Relaxed structures: SnSiO4

A uniaxial stress strained SnSiO4 along [100]. Positive strain is tensile. Indices refer to the conventional cell of the ordered crystal (P21). The atoms and the rest of the lattice relaxed, so that the only stress is the imposed one.

SnSiO4 (P21), +1.2% uniaxial strain along [100], relaxed in r2SCAN (VASP):
{"group": "P2_1", "cell": {"a": 5.386, "b": 4.243, "c": 7.712, "beta": 90.18}, "sites": [["O", "2a", 0.0328, 0.3002, 0.0714], ["O", "2a", 0.0804, 0.2617, 0.7114], ["O", "2a", 0.3616, 0.7513, 0.1438], ["O", "2a", 0.4608, 0.756, 0.5976], ["Si", "2a", 0.0718, 0.6707, 0.1145], ["Sn", "2a", 0.4298, 0.2601, 0.6518]]}

SnSiO4 (P21), +1.2% uniaxial strain along [100], relaxed in PBEsol (VASP):
{"group": "P2_1", "cell": {"a": 5.393, "b": 4.236, "c": 7.784, "beta": 90.01}, "sites": [["O", "2a", 0.0317, 0.2979, 0.0726], ["O", "2a", 0.0832, 0.2635, 0.7113], ["O", "2a", 0.3609, 0.753, 0.1441], ["O", "2a", 0.4644, 0.7551, 0.5973], ["Si", "2a", 0.0695, 0.6728, 0.1147], ["Sn", "2a", 0.4332, 0.2577, 0.6519]]}

SnSiO4 (P21), +2.4% uniaxial strain along [100], relaxed in r2SCAN (VASP):
{"group": "P2_1", "cell": {"a": 5.45, "b": 4.241, "c": 7.689, "beta": 90.11}, "sites": [["O", "2a", 0.032, 0.3001, 0.072], ["O", "2a", 0.0869, 0.2621, 0.7123], ["O", "2a", 0.3544, 0.7523, 0.1463], ["O", "2a", 0.4614, 0.7555, 0.5981], ["Si", "2a", 0.0685, 0.671, 0.1153], ["Sn", "2a", 0.4323, 0.259, 0.6526]]}

SnSiO4 (P21), +2.4% uniaxial strain along [100], relaxed in PBEsol (VASP):
{"group": "P2_1", "cell": {"a": 5.457, "b": 4.234, "c": 7.764, "beta": 90.09}, "sites": [["O", "2a", 0.0308, 0.7022, 0.9269], ["O", "2a", 0.0901, 0.7361, 0.2877], ["O", "2a", 0.3536, 0.246, 0.8535], ["O", "2a", 0.4655, 0.2454, 0.4022], ["Si", "2a", 0.066, 0.3268, 0.8844], ["Sn", "2a", 0.436, 0.7433, 0.3472]]}

SnSiO4 (P21), +3.6% uniaxial strain along [100], relaxed in r2SCAN (VASP):
{"group": "P2_1", "cell": {"a": 5.513, "b": 4.239, "c": 7.672, "beta": 90.05}, "sites": [["O", "2a", 0.0309, 0.7001, 0.9275], ["O", "2a", 0.0944, 0.7377, 0.2865], ["O", "2a", 0.3468, 0.2466, 0.8511], ["O", "2a", 0.4636, 0.2449, 0.4011], ["Si", "2a", 0.0647, 0.3288, 0.8839], ["Sn", "2a", 0.4358, 0.7418, 0.3464]]}

SnSiO4 (P21), +3.6% uniaxial strain along [100], relaxed in PBEsol (VASP):
{"group": "P2_1", "cell": {"a": 5.521, "b": 4.232, "c": 7.742, "beta": 90.18}, "sites": [["O", "2a", 0.0301, 0.7024, 0.9264], ["O", "2a", 0.0969, 0.7359, 0.2867], ["O", "2a", 0.3463, 0.2448, 0.851], ["O", "2a", 0.4668, 0.2459, 0.4016], ["Si", "2a", 0.0626, 0.3266, 0.8836], ["Sn", "2a", 0.4388, 0.7443, 0.3463]]}

SnSiO4 (P21), +3.6% uniaxial strain along [100], other dimensions held, relaxed in r2SCAN (VASP):
{"group": "P2_1", "cell": {"a": 5.514, "b": 4.243, "c": 7.735, "beta": 90.2}, "sites": [["O", "2a", 0.0301, 0.3008, 0.0719], ["O", "2a", 0.0974, 0.2619, 0.7158], ["O", "2a", 0.3445, 0.7537, 0.1512], ["O", "2a", 0.4642, 0.7546, 0.5978], ["Si", "2a", 0.0628, 0.6716, 0.1161], ["Sn", "2a", 0.4372, 0.2575, 0.6529]]}

SnSiO4 (P21), +3.6% uniaxial strain along [100], other dimensions held, relaxed in PBEsol (VASP):
{"group": "P2_1", "cell": {"a": 5.521, "b": 4.237, "c": 7.807, "beta": 90.08}, "sites": [["O", "2a", 0.0292, 0.2986, 0.0729], ["O", "2a", 0.0999, 0.2636, 0.7156], ["O", "2a", 0.3439, 0.7555, 0.1514], ["O", "2a", 0.4673, 0.7535, 0.5973], ["Si", "2a", 0.0607, 0.6737, 0.1163], ["Sn", "2a", 0.4402, 0.2552, 0.6529]]}
